PbGe2 (Imm2)

PbGe2 was derived from SnGe2 (Imm2; itself made from Ge by substitution) by replacing Sn by Pb.

Method
The geometry is from r2SCAN (500 eV cutoff) under symmetry constraints. Values from PBEsol and the machine-learned potential MACE-MPA-0 follow a separate relaxation.

Computing times, on virtual CPUs of a shared AMD EPYC server
Method | k-points | One run
r2SCAN | 9×9×9 | 3.5 min on 1 CPU
PBEsol | 9×9×9 | 2.1 min on 1 CPU
r2SCAN+SOC | 9×9×9 | 2.3 min on 4 CPUs
HSE06 | 9×9×9 | 92 s on 16 CPUs
MACE-MPA-0 | n/a | under 1 s on 1 CPU
One run is the wall time to compute the 6-atom cell from scratch, at fixed geometry with those k-points, plus any analysis of its bands, orbitals and charges, which differs between methods.

The density of states is a broadened average over interpolated bands, and can be 20% or more from the value at the Fermi level itself.

Structure
data_PbGe2
_symmetry_space_group_name_H-M 'Imm2'
_symmetry_Int_Tables_number 44
_cell_length_a 4.303
_cell_length_b 12.963
_cell_length_c 6.158
_cell_angle_alpha 90
_cell_angle_beta 90
_cell_angle_gamma 90
loop_
_atom_site_label
_atom_site_fract_x
_atom_site_fract_y
_atom_site_fract_z
Ge1 0 0.1554 0.0177
Ge2 0 0 0.2486
Ge3 0.5 0 0.4681
Pb1 0 0.3357 0.249

Stability
At 0 K, r2SCAN finds no imaginary vibration at the zone centre. In r2SCAN it is unstable against its elements.

Properties
Property | Method and value
Formation energy (eV/atom) | r2SCAN gives 0.180, PBEsol gives 0.214, MACE-MPA-0 gives 0.191
Volume per atom (Å³) | r2SCAN gives 28.63, PBEsol gives 28.44, MACE-MPA-0 gives 29.03
Bulk modulus (GPa) | PBEsol gives 48, MACE-MPA-0 gives 42
Density of states at E_F (states/eV per atom) | r2SCAN gives 0.11, PBEsol gives 0.14
Shear modulus (GPa) | PBEsol gives 24, MACE-MPA-0 gives 17
Debye temperature from elasticity (K) | PBEsol gives 203, MACE-MPA-0 gives 175

It has no band gap in r2SCAN, and the states at the Fermi level are mainly Ge p and Pb p. It has none in HSE06 either.